Crystal record: Ti5Au7 (C2/m)

This crystal was derived from V5Pd7 (C2/m) by replacing Pd by Au, then replacing V by Ti.

r2SCAN: meta-GGA DFT (VASP), gave the structure
PBEsol: plane-wave DFT (VASP), relaxed for itself
PBEsol+SOC: plane-wave DFT (VASP), at the r2SCAN geometry
MACE-MPA-0: machine-learned potential, relaxed for itself

Computing times, on virtual CPUs of a shared Intel Xeon server
Method | k-points | One run
r2SCAN (VASP) | 8×8×3 | not given
PBEsol (VASP) | 8×8×3 | not given
PBEsol+SOC (VASP) | 8×8×3 | not given
TM (VASP) | 8×8×3 | not given
MACE-MPA-0 | n/a | under 1 s on 1 CPU
PBEsol+DMFT (w2dynamics) | 10×10×10 | 23 min on 16 CPUs
One run is the wall time to compute the 12-atom cell from scratch, at fixed geometry with those k-points, plus any analysis of its bands, orbitals and charges, which differs between methods. DMFT's k-points and times are for primitive cells, which can have fewer atoms, and one run covers its bands and all the iterations of its loop.

r2SCAN tends to overstate a metal's moments. The density of states is a broadened average over interpolated bands, and can be 20% or more from the value at the Fermi level itself. The spins were started parallel, and another order may lie lower.

data_Ti5Au7
_symmetry_space_group_name_H-M 'C2/m'
_symmetry_Int_Tables_number 12
_cell_length_a 9.091
_cell_length_b 4.015
_cell_length_c 11.688
_cell_angle_alpha 90
_cell_angle_beta 108.41
_cell_angle_gamma 90
loop_
_atom_site_label
_atom_site_fract_x
_atom_site_fract_y
_atom_site_fract_z
Ti1 0 0 0
Ti2 0.0111 0 0.7469
Ti3 0.34 0 0.5832
Au1 0 0 0.5
Au2 0.3209 0 0.3398
Au3 0.3299 0 0.0844
Au4 0.6549 0 0.1682

Property | r2SCAN | PBEsol | PBEsol+SOC | MACE-MPA-0
Formation energy (eV/atom) | −0.437 | −0.424 | n/a | −0.354
Spin moment per atom (μB) | 0.41 | 0.06 | 0.09 | n/a
Volume per atom (Å³) | 16.87 | 16.23 | n/a | 17.11
Bulk modulus (GPa) | n/a | n/a | n/a | 142
Density of states within 0.4 eV of E_F (states/eV per atom) | 0.65 | 0.94 | 1.03 | n/a

It has no band gap in r2SCAN, and the states at the Fermi level are mainly Ti d. Dynamical mean-field theory (PBEsol+DMFT in w2dynamics; U = 3.7 eV and J = 0.57 eV on Ti d) describes the paramagnet at 600 K. Such results depend on U and J. The paramagnet is a Fermi liquid. It has a mass enhancement of 1.5 and no large unscreened d moment.

At 0 K, MACE-MPA-0 finds no imaginary vibration in a supercell of 48 atoms.